Relaxed structures: Sr2Pd4Zn3Al

In Sr2Pd4Zn3Al, one Al atom in 4 was replaced by In or Tl. All runs used one cell of 40 atoms, in which the atoms and the lattice relaxed.

Sr2Pd4Zn3Al (P-4m2), relaxed in r2SCAN:
{"group": "P-4m2", "cell": {"a": 4.329, "c": 10.498}, "sites": [["Al", "1d", 0, 0, 0.5], ["Pd", "1a", 0, 0, 0], ["Pd", "1b", 0.5, 0.5, 0], ["Pd", "2g", 0, 0.5, 0.3733], ["Sr", "2g", 0, 0.5, 0.7587], ["Zn", "1c", 0.5, 0.5, 0.5], ["Zn", "2g", 0, 0.5, 0.1283]]}

In substituting for Al in Sr2Pd4Zn3Al (P-4m2), 1 in 4, relaxed in r2SCAN:
{"group": "I-4m2", "cell": {"a": 8.678, "c": 21.101}, "sites": [["Al", "2b", 0, 0, 0.5], ["Al", "4f", 0, 0.5, 0.0016], ["In", "2a", 0, 0, 0], ["Pd", "2c", 0, 0.5, 0.25], ["Pd", "2d", 0, 0.5, 0.75], ["Pd", "4e", 0, 0, 0.2506], ["Pd", "8h", 0.2488, 0.2512, 0.25], ["Pd", "8i", 0, 0.2497, 0.4366], ["Pd", "8i", 0, 0.2651, 0.9335], ["Sr", "8i", 0, 0.2493, 0.6297], ["Sr", "8i", 0, 0.2499, 0.1302], ["Zn", "8g", 0.2499, 0.2499, 0.5], ["Zn", "8i", 0, 0.2503, 0.3144], ["Zn", "8i", 0, 0.2504, 0.8126]]}

In substituting for Al in Sr2Pd4Zn3Al (P-4m2), 1 in 4, relaxed in PBEsol:
{"group": "I-4m2", "cell": {"a": 8.535, "c": 21.265}, "sites": [["Al", "2b", 0, 0, 0.5], ["Al", "4f", 0, 0.5, 0.0021], ["In", "2a", 0, 0, 0], ["Pd", "2c", 0, 0.5, 0.25], ["Pd", "2d", 0, 0.5, 0.75], ["Pd", "4e", 0, 0, 0.2505], ["Pd", "8h", 0.2489, 0.2511, 0.25], ["Pd", "8i", 0, 0.2493, 0.4351], ["Pd", "8i", 0, 0.2656, 0.9325], ["Sr", "8i", 0, 0.2491, 0.6303], ["Sr", "8i", 0, 0.2494, 0.1305], ["Zn", "8g", 0.2498, 0.2498, 0.5], ["Zn", "8i", 0, 0.2504, 0.8134], ["Zn", "8i", 0, 0.2504, 0.3149]]}

Tl substituting for Al in Sr2Pd4Zn3Al (P-4m2), 1 in 4, relaxed in r2SCAN:
{"group": "I-4m2", "cell": {"a": 8.701, "c": 21.061}, "sites": [["Al", "2b", 0, 0, 0.5], ["Al", "4f", 0, 0.5, 0.0024], ["Pd", "2c", 0, 0.5, 0.25], ["Pd", "2d", 0, 0.5, 0.75], ["Pd", "4e", 0, 0, 0.2505], ["Pd", "8h", 0.2487, 0.2513, 0.25], ["Pd", "8i", 0, 0.2498, 0.4363], ["Pd", "8i", 0, 0.27, 0.933], ["Sr", "8i", 0, 0.2493, 0.1301], ["Sr", "8i", 0, 0.2494, 0.6298], ["Tl", "2a", 0, 0, 0], ["Zn", "8g", 0.2483, 0.2483, 0.5], ["Zn", "8i", 0, 0.2505, 0.3142], ["Zn", "8i", 0, 0.2506, 0.8122]]}

Tl substituting for Al in Sr2Pd4Zn3Al (P-4m2), 1 in 4, relaxed in PBEsol:
{"group": "I-4m2", "cell": {"a": 8.556, "c": 21.231}, "sites": [["Al", "2b", 0, 0, 0.5], ["Al", "4f", 0, 0.5, 0.0029], ["Pd", "2c", 0, 0.5, 0.25], ["Pd", "2d", 0, 0.5, 0.75], ["Pd", "4e", 0, 0, 0.2505], ["Pd", "8h", 0.2487, 0.2513, 0.25], ["Pd", "8i", 0, 0.2492, 0.4349], ["Pd", "8i", 0, 0.2706, 0.932], ["Sr", "8i", 0, 0.2489, 0.1304], ["Sr", "8i", 0, 0.2491, 0.6304], ["Tl", "2a", 0, 0, 0], ["Zn", "8g", 0.2485, 0.2485, 0.5], ["Zn", "8i", 0, 0.2505, 0.8131], ["Zn", "8i", 0, 0.2506, 0.3148]]}
